Crystal record: RuCoPtSi6 (P-3m1)

This crystal was derived from RuCoNiSi6 (P3m1; itself made from CoSi2 by substitution) by replacing Ni by Pt, then rearranging the Pt and Ru atoms into a pattern of space group P-3m1.

How was it computed?
VASP relaxed the cell in PBEsol, with PBE PAW potentials (Si, Co, Ru_pv, Pt), a 450 eV cutoff, Gaussian smearing of 0.1 eV. A copy was also relaxed with the machine-learned potential PET-OMat-S.

Computing times, on virtual CPUs of a shared server
Method | k-points | One run
PBEsol (VASP) | 10×10×2 | 2.4 min on 4 CPUs
PET-OMat-S | n/a | under 1 s on 1 CPU
One run is the wall time to compute the 18-atom cell from scratch, at fixed geometry with those k-points, plus any analysis of its bands, orbitals and charges, which differs between methods.

A machine-learned potential finds that this structure, once disturbed, distorts and gains at least 10 meV per atom. The density of states is a broadened average over interpolated bands, and can be 20% or more from the value at the Fermi level itself. The properties listed below are for a state with no moment on Co.

Where are the atoms?
The crystal is trigonal (P-3m1). Its primitive cell in POSCAR format:
RuCoPtSi6
1.0
0 3.3455 1.9315
0 -3.3455 1.9315
19.9919 0 0
Si Co Pt Ru
12 2 2 2
Direct
0 0 0.3874
0 0 0.8869
0.6667 0.3333 0.4626
0.6667 0.3333 0.9639
0.6667 0.3333 0.2172
0.6667 0.3333 0.7073
0.3333 0.6667 0.2927
0.3333 0.6667 0.7828
0.3333 0.6667 0.0361
0.3333 0.6667 0.5374
0 0 0.1131
0 0 0.6126
0 0 0
0 0 0.5
0.3333 0.6667 0.1638
0.6667 0.3333 0.8362
0.3333 0.6667 0.6621
0.6667 0.3333 0.3379

What does the calculation predict?
Property | PBEsol | PET-OMat-S
Formation energy (eV/atom) | −0.480 | −0.399
Volume per atom (Å³) | 14.35 | 14.77
Bulk modulus (GPa) | n/a | 157
Density of states within 0.4 eV of E_F (states/eV per atom) | 0.34 | n/a

It has no band gap in PBEsol.

What is known of its stability?
At 0 K, PET-OMat-S finds it unstable, with imaginary vibration in a supercell of 72 atoms (down to 92i cm⁻¹).